Relaxed structures: MgTa2O6

Hydrostatic pressure was applied to MgTa2O6. The atoms and the lattice relaxed at each pressure.

MgTa2O6 (P42/mnm), at 4 GPa, relaxed in PBEsol (VASP):
{"group": "P4_2/mnm", "cell": {"a": 4.692, "c": 9.136}, "sites": [["Mg", "2a", 0, 0, 0], ["O", "4f", 0.1915, 0.8085, 0.5], ["O", "8j", 0.2019, 0.7981, 0.1744], ["Ta", "4e", 0, 0, 0.3324]]}

MgTa2O6 (P42/mnm), at 8 GPa, relaxed in PBEsol (VASP):
{"group": "P4_2/mnm", "cell": {"a": 4.659, "c": 9.095}, "sites": [["Mg", "2a", 0, 0, 0], ["O", "4f", 0.1928, 0.8072, 0.5], ["O", "8j", 0.2014, 0.7986, 0.1734], ["Ta", "4e", 0, 0, 0.3326]]}

MgTa2O6 (P42/mnm), at 12 GPa, relaxed in PBEsol (VASP):
{"group": "P4_2/mnm", "cell": {"a": 4.629, "c": 9.058}, "sites": [["Mg", "2a", 0, 0, 0], ["O", "4f", 0.1939, 0.8061, 0.5], ["O", "8j", 0.2009, 0.7991, 0.1725], ["Ta", "4e", 0, 0, 0.3328]]}

MgTa2O6 (P42/mnm), at 16 GPa, relaxed in PBEsol (VASP):
{"group": "P4_2/mnm", "cell": {"a": 4.601, "c": 9.023}, "sites": [["Mg", "2a", 0, 0, 0], ["O", "4f", 0.1949, 0.8051, 0.5], ["O", "8j", 0.2005, 0.7995, 0.1716], ["Ta", "4e", 0, 0, 0.3329]]}
